Relaxed structures: Au7Zn

In Au7Zn, every Au atom was replaced by Li or Pd. Each began in the structure of Au7Zn, and the atoms and the lattice relaxed within its symmetry.

Au7Zn (Fm-3m), relaxed in MS2 (VASP):
{"group": "Fm-3m", "cell": {"a": 8.094}, "sites": [["Au", "4a", 0, 0, 0], ["Au", "24d", 0, 0.25, 0.25], ["Zn", "4b", 0, 0, 0.5]]}

Au7Zn (Fm-3m), relaxed in MS0 (VASP):
{"group": "Fm-3m", "cell": {"a": 8.074}, "sites": [["Au", "4a", 0, 0, 0], ["Au", "24d", 0, 0.25, 0.25], ["Zn", "4b", 0, 0, 0.5]]}

Li7Zn (Fm-3m), relaxed in PBEsol (our DFT code):
{"group": "Fm-3m", "cell": {"a": 8.262}, "sites": [["Li", "4a", 0, 0, 0], ["Li", "24d", 0, 0.25, 0.25], ["Zn", "4b", 0, 0, 0.5]]}

Li7Zn (Fm-3m), relaxed in MS2 (VASP):
{"group": "Fm-3m", "cell": {"a": 8.261}, "sites": [["Li", "4a", 0, 0, 0], ["Li", "24d", 0, 0.25, 0.25], ["Zn", "4b", 0, 0, 0.5]]}

Li7Zn (Fm-3m), relaxed in MS0 (VASP):
{"group": "Fm-3m", "cell": {"a": 8.225}, "sites": [["Li", "4a", 0, 0, 0], ["Li", "24d", 0, 0.25, 0.25], ["Zn", "4b", 0, 0, 0.5]]}

Pd7Zn (Fm-3m), relaxed in PBEsol (our DFT code):
{"group": "Fm-3m", "cell": {"a": 7.718}, "sites": [["Pd", "4a", 0, 0, 0], ["Pd", "24d", 0, 0.25, 0.25], ["Zn", "4b", 0, 0, 0.5]]}

Pd7Zn (Fm-3m), relaxed in MS2 (VASP):
{"group": "Fm-3m", "cell": {"a": 7.722}, "sites": [["Pd", "4a", 0, 0, 0], ["Pd", "24d", 0, 0.25, 0.25], ["Zn", "4b", 0, 0, 0.5]]}

Pd7Zn (Fm-3m), relaxed in MS0 (VASP):
{"group": "Fm-3m", "cell": {"a": 7.716}, "sites": [["Pd", "4a", 0, 0, 0], ["Pd", "24d", 0, 0.25, 0.25], ["Zn", "4b", 0, 0, 0.5]]}

Pd7Zn (Fm-3m), held on the lattice of Au7Zn, relaxed in r2SCAN (our DFT code):
{"group": "Fm-3m", "cell": {"a": 8.186}, "sites": [["Pd", "4a", 0, 0, 0], ["Pd", "24d", 0, 0.25, 0.25], ["Zn", "4b", 0, 0, 0.5]]}

Pd7Zn (Fm-3m), held on the lattice of Au7Zn, relaxed in PBEsol (our DFT code):
{"group": "Fm-3m", "cell": {"a": 8.111}, "sites": [["Pd", "4a", 0, 0, 0], ["Pd", "24d", 0, 0.25, 0.25], ["Zn", "4b", 0, 0, 0.5]]}

Pd7Zn (Fm-3m), held on the lattice of Au7Zn, relaxed in MS2 (VASP):
{"group": "Fm-3m", "cell": {"a": 8.094}, "sites": [["Pd", "4a", 0, 0, 0], ["Pd", "24d", 0, 0.25, 0.25], ["Zn", "4b", 0, 0, 0.5]]}

Pd7Zn (Fm-3m), held on the lattice of Au7Zn, relaxed in MS0 (VASP):
{"group": "Fm-3m", "cell": {"a": 8.074}, "sites": [["Pd", "4a", 0, 0, 0], ["Pd", "24d", 0, 0.25, 0.25], ["Zn", "4b", 0, 0, 0.5]]}
